Relaxed structures: Hf2ZrNiSi4

A uniaxial stress strained Hf2ZrNiSi4 along [010]. Positive strain is tensile. Indices refer to the conventional cell of the ordered crystal (Pm). The atoms and the rest of the lattice relaxed, so that the only stress is the imposed one.

Hf2ZrNiSi4 (Pm), -1% uniaxial strain along [010], relaxed in r2SCAN (VASP):
{"group": "Pm", "cell": {"a": 5.114, "b": 3.715, "c": 6.952, "beta": 99.84}, "sites": [["Hf", "1b", 0.2225, 0.5, 0.1831], ["Hf", "1b", 0.3549, 0.5, 0.6736], ["Ni", "1a", 0.5357, 0, 0.4281], ["Si", "1a", 0.0794, 0, 0.4314], ["Si", "1a", 0.4162, 0, 0.968], ["Si", "1b", 0.7084, 0.5, 0.042], ["Si", "1b", 0.7918, 0.5, 0.4797], ["Zr", "1a", 0.8912, 0, 0.7941]]}

Hf2ZrNiSi4 (Pm), -1% uniaxial strain along [010], relaxed in PBEsol (Quantum ESPRESSO):
{"group": "Pm", "cell": {"a": 5.117, "b": 3.743, "c": 6.761, "beta": 100.6}, "sites": [["Hf", "1b", 0.2255, 0.5, 0.1839], ["Hf", "1b", 0.3529, 0.5, 0.6758], ["Ni", "1a", 0.5346, 0, 0.4175], ["Si", "1a", 0.0772, 0, 0.4305], ["Si", "1a", 0.4196, 0, 0.9722], ["Si", "1b", 0.7136, 0.5, 0.0477], ["Si", "1b", 0.7862, 0.5, 0.4768], ["Zr", "1a", 0.8904, 0, 0.7956]]}

Hf2ZrNiSi4 (Pm), +1% uniaxial strain along [010], relaxed in r2SCAN (VASP):
{"group": "Pm", "cell": {"a": 5.102, "b": 3.79, "c": 6.832, "beta": 100.2}, "sites": [["Hf", "1b", 0.2248, 0.5, 0.1852], ["Hf", "1b", 0.3533, 0.5, 0.6755], ["Ni", "1a", 0.5366, 0, 0.422], ["Si", "1a", 0.0791, 0, 0.433], ["Si", "1a", 0.4187, 0, 0.9722], ["Si", "1b", 0.7102, 0.5, 0.0438], ["Si", "1b", 0.7878, 0.5, 0.4742], ["Zr", "1a", 0.8894, 0, 0.7941]]}

Hf2ZrNiSi4 (Pm), +1% uniaxial strain along [010], relaxed in PBEsol (Quantum ESPRESSO):
{"group": "Pm", "cell": {"a": 5.109, "b": 3.818, "c": 6.651, "beta": 100.96}, "sites": [["Hf", "1b", 0.2282, 0.5, 0.1855], ["Hf", "1b", 0.3503, 0.5, 0.6774], ["Ni", "1a", 0.5361, 0, 0.4119], ["Si", "1a", 0.0763, 0, 0.4305], ["Si", "1a", 0.4223, 0, 0.9762], ["Si", "1b", 0.715, 0.5, 0.0489], ["Si", "1b", 0.7832, 0.5, 0.4738], ["Zr", "1a", 0.8886, 0, 0.7959]]}

Hf2ZrNiSi4 (Pm), +2% uniaxial strain along [010], relaxed in r2SCAN (VASP):
{"group": "Pm", "cell": {"a": 5.097, "b": 3.828, "c": 6.778, "beta": 100.38}, "sites": [["Hf", "1b", 0.2261, 0.5, 0.1861], ["Hf", "1b", 0.3523, 0.5, 0.6764], ["Ni", "1a", 0.5371, 0, 0.4194], ["Si", "1a", 0.0789, 0, 0.4332], ["Si", "1a", 0.42, 0, 0.9741], ["Si", "1b", 0.7109, 0.5, 0.0447], ["Si", "1b", 0.7862, 0.5, 0.4719], ["Zr", "1a", 0.8884, 0, 0.7941]]}

Hf2ZrNiSi4 (Pm), +2% uniaxial strain along [010], relaxed in PBEsol (Quantum ESPRESSO):
{"group": "Pm", "cell": {"a": 5.114, "b": 3.856, "c": 6.581, "beta": 101.21}, "sites": [["Hf", "1b", 0.2296, 0.5, 0.186], ["Hf", "1b", 0.3484, 0.5, 0.6777], ["Ni", "1a", 0.5367, 0, 0.4086], ["Si", "1a", 0.0755, 0, 0.4295], ["Si", "1a", 0.4243, 0, 0.9783], ["Si", "1b", 0.7157, 0.5, 0.0504], ["Si", "1b", 0.7818, 0.5, 0.4729], ["Zr", "1a", 0.888, 0, 0.7965]]}

Hf2ZrNiSi4 (Pm), +2% uniaxial strain along [010], other dimensions held, relaxed in r2SCAN (VASP):
{"group": "Pm", "cell": {"a": 5.107, "b": 3.828, "c": 6.891, "beta": 100.03}, "sites": [["Hf", "1b", 0.2257, 0.5, 0.1858], ["Hf", "1b", 0.353, 0.5, 0.675], ["Ni", "1a", 0.538, 0, 0.4248], ["Si", "1a", 0.0799, 0, 0.4335], ["Si", "1a", 0.4173, 0, 0.9711], ["Si", "1b", 0.7093, 0.5, 0.0412], ["Si", "1b", 0.7879, 0.5, 0.4755], ["Zr", "1a", 0.8889, 0, 0.7931]]}

Hf2ZrNiSi4 (Pm), +2% uniaxial strain along [010], other dimensions held, relaxed in PBEsol (Quantum ESPRESSO):
{"group": "Pm", "cell": {"a": 5.112, "b": 3.856, "c": 6.708, "beta": 100.77}, "sites": [["Hf", "1b", 0.2291, 0.5, 0.1864], ["Hf", "1b", 0.3502, 0.5, 0.6774], ["Ni", "1a", 0.5368, 0, 0.4139], ["Si", "1a", 0.0776, 0, 0.4317], ["Si", "1a", 0.4212, 0, 0.9756], ["Si", "1b", 0.7144, 0.5, 0.0468], ["Si", "1b", 0.7828, 0.5, 0.4735], ["Zr", "1a", 0.8879, 0, 0.7948]]}
